Monoclinic In2GaAlO5S from first principles

This crystal was built from Ga3AlO5S (Cm; itself made from Ga2O3 by substitution) by replacing 66.7% of the Ga by In in an ordered pattern.

Method
We optimised the atoms and lattice with plane-wave PBEsol in VASP, keeping the symmetry. We then ran the hybrid PBE0@PBE (GPAW) and mBJ (VASP) on the result. For comparison we relaxed it with the machine-learned potential MACE-MPA-0.

Computing times, on virtual CPUs of a shared server
Method | k-points | One run
PBEsol (VASP) | 9×5×9 | not given
mBJ (VASP) | 9×5×9 | not given
PBE0@PBE (GPAW) | 5×3×5 | 17 min on 6 CPUs
MACE-MPA-0 | n/a | under 1 s on 1 CPU
One run is the wall time to compute the 10-atom cell from scratch, at fixed geometry with those k-points, plus any analysis of its bands, orbitals and charges, which differs between methods.

The formation energy's elemental references include the S8 molecule.

Structure
The crystal is monoclinic (Cm). Its primitive cell in POSCAR format:
In2GaAlO5S
1.0
0 0 3.3102
6.7279 0.1642 0
-1.4613 5.6545 -1.6551
O Al S Ga In
5 1 1 1 2
Direct
0.5031 0.3439 0.0062
0.5002 0.7601 0.0005
0.1803 0.5282 0.3606
0.8246 0.4146 0.6492
0.1287 0.1488 0.2573
0.6586 0.3424 0.3171
0.7974 0.8698 0.5947
0.3514 0.587 0.7029
0.119 0.8217 0.2379
0.9368 0.1835 0.8736

Al has 6 O at 1.82 to 2.09 Å; Ga has 4 O at 1.86 to 2.00 Å.

Properties
Property | Method and value
Band gap (eV) | PBEsol gives 0.55, PBE0@PBE gives 2.32, mBJ gives 2.49
Formation energy (eV/atom) | PBEsol gives −1.755, MACE-MPA-0 gives −1.783
Volume per atom (Å³) | PBEsol gives 12.67, MACE-MPA-0 gives 13.05
Harmonic-mean electron mass (m_e) | PBEsol gives 0.177

In PBEsol the gap is indirect; the valence edge is mainly S p.

Stability
At 0 K, MACE-MPA-0 finds it unstable against strain.